Relaxed structures: WVS4

A uniaxial stress strained WVS4 along [1-100]. Positive strain is tensile. The atoms and the rest of the lattice relaxed, so that the only stress is the imposed one.

WVS4 (P-6m2), -1% uniaxial strain along [1-100], spin-polarized, relaxed in PBE+D3(BJ) (VASP):
{"group": "Amm2", "cell": {"a": 11.86, "b": 3.154, "c": 5.395}, "sites": [["S", "4c", 0.1332, 0, 0.3343], ["S", "4c", 0.375, 0, 0.999], ["V", "2b", 0.5, 0, 0.3333], ["W", "2a", 0, 0, 0.0001]]}

WVS4 (P-6m2), -0.5% uniaxial strain along [1-100], spin-polarized, relaxed in PBE+D3(BJ) (VASP):
{"group": "Amm2", "cell": {"a": 11.854, "b": 3.15, "c": 5.422}, "sites": [["S", "4c", 0.1331, 0, 0.3338], ["S", "4c", 0.3751, 0, 0.9995], ["V", "2b", 0.5, 0, 0.3333], ["W", "2a", 0, 0, 0.0001]]}

WVS4 (P-6m2), +0.5% uniaxial strain along [1-100], spin-polarized, relaxed in PBE+D3(BJ) (VASP):
{"group": "Amm2", "cell": {"a": 11.841, "b": 3.143, "c": 5.477}, "sites": [["S", "4c", 0.1328, 0, 0.6671], ["S", "4c", 0.3753, 0, 0.9995], ["V", "2b", 0.5, 0, 0.6666], ["W", "2a", 0, 0, 0.0001]]}

WVS4 (P-6m2), +1% uniaxial strain along [1-100], spin-polarized, relaxed in PBE+D3(BJ) (VASP):
{"group": "Amm2", "cell": {"a": 11.835, "b": 3.139, "c": 5.504}, "sites": [["S", "4c", 0.1327, 0, 0.6676], ["S", "4c", 0.3753, 0, 0.9991], ["V", "2b", 0.5, 0, 0.6665], ["W", "2a", 0, 0, 0.0002]]}

WVS4 (P-6m2), +1% uniaxial strain along [1-100], other dimensions held, spin-polarized, relaxed in PBE+D3(BJ) (VASP):
{"group": "Amm2", "cell": {"a": 11.849, "b": 3.146, "c": 5.504}, "sites": [["S", "4c", 0.1325, 0, 0.6674], ["S", "4c", 0.3755, 0, 0.9992], ["V", "2b", 0.5, 0, 0.6666], ["W", "2a", 0, 0, 0.0001]]}
